Relaxed structures: HfO2

In HfO2, every O atom was replaced by S or Se. Each began in the structure of HfO2, and the atoms and the lattice relaxed within its symmetry.

HfO2 (Pca21), relaxed in PBEsol0 (our DFT code):
{"group": "Pca2_1", "cell": {"a": 5.202, "b": 5.0, "c": 5.021}, "sites": [["Hf", "4a", 0.0325, 0.2326, 0.0001], ["O", "4a", 0.1327, 0.4286, 0.361], ["O", "4a", 0.2345, 0.9606, 0.7502]]}

HfS2 (Pca21), relaxed in HSE06 (our DFT code):
{"group": "Pca2_1", "cell": {"a": 6.371, "b": 6.052, "c": 6.144}, "sites": [["Hf", "4a", 0.0555, 0.2225, 0.9932], ["S", "4a", 0.1176, 0.4144, 0.3764], ["S", "4a", 0.2498, 0.9394, 0.2418]]}

HfS2 (Pca21), relaxed in PBEsol0 (our DFT code):
{"group": "Pca2_1", "cell": {"a": 6.324, "b": 5.991, "c": 6.084}, "sites": [["Hf", "4a", 0.0562, 0.2213, 0.9919], ["S", "4a", 0.1156, 0.4128, 0.3785], ["S", "4a", 0.2489, 0.9363, 0.2409]]}

HfSe2 (Pca21), relaxed in HSE06 (our DFT code):
{"group": "Pca2_1", "cell": {"a": 6.676, "b": 6.363, "c": 6.457}, "sites": [["Hf", "4a", 0.0582, 0.2221, 0.9928], ["Se", "4a", 0.1157, 0.4136, 0.3773], ["Se", "4a", 0.2478, 0.9371, 0.2412]]}

HfSe2 (Pca21), relaxed in r2SCAN (our DFT code):
{"group": "Pca2_1", "cell": {"a": 6.677, "b": 6.368, "c": 6.467}, "sites": [["Hf", "4a", 0.0592, 0.2218, 0.9929], ["Se", "4a", 0.1164, 0.4151, 0.3775], ["Se", "4a", 0.2472, 0.9362, 0.2409]]}

HfSe2 (Pca21), relaxed in SCAN+rVV10 (VASP):
{"group": "Pca2_1", "cell": {"a": 6.627, "b": 6.317, "c": 6.417}, "sites": [["Hf", "4a", 0.0595, 0.2212, 0.992], ["Se", "4a", 0.1158, 0.4141, 0.3788], ["Se", "4a", 0.2465, 0.9349, 0.2405]]}

HfSe2 (Pca21), relaxed in PBEsol0 (our DFT code):
{"group": "Pca2_1", "cell": {"a": 6.62, "b": 6.294, "c": 6.389}, "sites": [["Hf", "4a", 0.0588, 0.2211, 0.9916], ["Se", "4a", 0.1138, 0.4123, 0.3793], ["Se", "4a", 0.2473, 0.9343, 0.2404]]}

HfSe2 (Pca21), relaxed in LDA (SIESTA):
{"group": "Pca2_1", "cell": {"a": 6.585, "b": 6.247, "c": 6.354}, "sites": [["Hf", "4a", 0.0614, 0.2198, 0.9901], ["Se", "4a", 0.1128, 0.4132, 0.3813], ["Se", "4a", 0.246, 0.929, 0.2399]]}
